Relaxed structures: IrWO5

In IrWO5, every Ir atom was replaced by Mo or Sn. Each began in the structure of IrWO5, and the atoms and the lattice relaxed within its symmetry.

IrWO5 (Amm2), relaxed in rMS-RPBEl (VASP):
{"group": "Amm2", "cell": {"a": 3.788, "b": 3.957, "c": 12.438}, "sites": [["Ir", "2a", 0, 0, 0.8482], ["O", "2a", 0, 0, 0.0054], ["O", "2a", 0, 0, 0.3144], ["O", "2a", 0, 0, 0.6808], ["O", "2b", 0.5, 0, 0.154], ["O", "2b", 0.5, 0, 0.8475], ["W", "2a", 0, 0, 0.1497]]}

IrWO5 (Amm2), relaxed in LDA (SIESTA):
{"group": "Amm2", "cell": {"a": 3.737, "b": 3.884, "c": 12.255}, "sites": [["Ir", "2a", 0, 0, 0.8489], ["O", "2a", 0, 0, 0.0041], ["O", "2a", 0, 0, 0.3156], ["O", "2a", 0, 0, 0.681], ["O", "2b", 0.5, 0, 0.1552], ["O", "2b", 0.5, 0, 0.8449], ["W", "2a", 0, 0, 0.1502]]}

MoWO5 (Amm2), relaxed in rMS-RPBEl (VASP):
{"group": "Amm2", "cell": {"a": 3.804, "b": 3.777, "c": 13.064}, "sites": [["Mo", "2a", 0, 0, 0.1433], ["O", "2a", 0, 0, 0.3133], ["O", "2a", 0, 0, 0.6924], ["O", "2a", 0, 0, 0.997], ["O", "2b", 0.5, 0, 0.1439], ["O", "2b", 0.5, 0, 0.854], ["W", "2a", 0, 0, 0.8561]]}

MoWO5 (Amm2), relaxed in HSE06 (our DFT code):
{"group": "Amm2", "cell": {"a": 3.761, "b": 3.725, "c": 12.937}, "sites": [["Mo", "2a", 0, 0, 0.1435], ["O", "2a", 0, 0, 0.3135], ["O", "2a", 0, 0, 0.6929], ["O", "2a", 0, 0, 0.9963], ["O", "2b", 0.5, 0, 0.1439], ["O", "2b", 0.5, 0, 0.8537], ["W", "2a", 0, 0, 0.8564]]}

SnWO5 (Amm2), unstable to distortion according to a learned potential, relaxed in r2SCAN (our DFT code):
{"group": "Amm2", "cell": {"a": 3.808, "b": 3.795, "c": 13.488}, "sites": [["O", "2a", 0, 0, 0.1678], ["O", "2a", 0, 0, 0.5132], ["O", "2a", 0, 0, 0.7973], ["O", "2b", 0.5, 0, 0.3704], ["O", "2b", 0.5, 0, 0.6506], ["Sn", "2a", 0, 0, 0.3562], ["W", "2a", 0, 0, 0.6445]]}

SnWO5 (Amm2), unstable to distortion according to a learned potential, relaxed in rMS-RPBEl (VASP):
{"group": "Amm2", "cell": {"a": 3.838, "b": 3.828, "c": 13.699}, "sites": [["O", "2a", 0, 0, 0.1666], ["O", "2a", 0, 0, 0.5133], ["O", "2a", 0, 0, 0.7961], ["O", "2b", 0.5, 0, 0.3758], ["O", "2b", 0.5, 0, 0.6498], ["Sn", "2a", 0, 0, 0.3551], ["W", "2a", 0, 0, 0.6432]]}

SnWO5 (Amm2), unstable to distortion according to a learned potential, relaxed in HSE06 (our DFT code):
{"group": "Amm2", "cell": {"a": 3.792, "b": 3.779, "c": 13.53}, "sites": [["O", "2a", 0, 0, 0.1672], ["O", "2a", 0, 0, 0.5139], ["O", "2a", 0, 0, 0.7965], ["O", "2b", 0.5, 0, 0.3724], ["O", "2b", 0.5, 0, 0.6505], ["Sn", "2a", 0, 0, 0.3559], ["W", "2a", 0, 0, 0.6436]]}

SnWO5 (Amm2), unstable to distortion according to a learned potential, relaxed in LDA (SIESTA):
{"group": "Amm2", "cell": {"a": 3.79, "b": 3.77, "c": 13.628}, "sites": [["O", "2a", 0, 0, 0.1664], ["O", "2a", 0, 0, 0.5119], ["O", "2a", 0, 0, 0.7929], ["O", "2b", 0.5, 0, 0.3839], ["O", "2b", 0.5, 0, 0.649], ["Sn", "2a", 0, 0, 0.3542], ["W", "2a", 0, 0, 0.6416]]}

SnWO5 (Amm2), held on the lattice of IrWO5, relaxed in r2SCAN (our DFT code):
{"group": "Amm2", "cell": {"a": 3.76, "b": 3.922, "c": 12.342}, "sites": [["O", "2a", 0, 0, 0.0104], ["O", "2a", 0, 0, 0.3104], ["O", "2a", 0, 0, 0.6691], ["O", "2b", 0.5, 0, 0.1564], ["O", "2b", 0.5, 0, 0.8501], ["Sn", "2a", 0, 0, 0.8514], ["W", "2a", 0, 0, 0.1522]]}

SnWO5 (Amm2), held on the lattice of IrWO5, relaxed in PBEsol (our DFT code):
{"group": "Amm2", "cell": {"a": 3.757, "b": 3.913, "c": 12.318}, "sites": [["O", "2a", 0, 0, 0.0109], ["O", "2a", 0, 0, 0.3116], ["O", "2a", 0, 0, 0.6687], ["O", "2b", 0.5, 0, 0.1571], ["O", "2b", 0.5, 0, 0.8458], ["Sn", "2a", 0, 0, 0.8524], ["W", "2a", 0, 0, 0.1534]]}

SnWO5 (Amm2), held on the lattice of IrWO5, relaxed in rMS-RPBEl (VASP):
{"group": "Amm2", "cell": {"a": 3.788, "b": 3.957, "c": 12.438}, "sites": [["O", "2a", 0, 0, 0.0097], ["O", "2a", 0, 0, 0.3093], ["O", "2a", 0, 0, 0.6686], ["O", "2b", 0.5, 0, 0.1555], ["O", "2b", 0.5, 0, 0.8566], ["Sn", "2a", 0, 0, 0.8494], ["W", "2a", 0, 0, 0.151]]}

SnWO5 (Amm2), held on the lattice of IrWO5, relaxed in HSE06 (our DFT code):
{"group": "Amm2", "cell": {"a": 3.741, "b": 3.914, "c": 12.286}, "sites": [["O", "2a", 0, 0, 0.0106], ["O", "2a", 0, 0, 0.3096], ["O", "2a", 0, 0, 0.6686], ["O", "2b", 0.5, 0, 0.1561], ["O", "2b", 0.5, 0, 0.8522], ["Sn", "2a", 0, 0, 0.851], ["W", "2a", 0, 0, 0.1519]]}
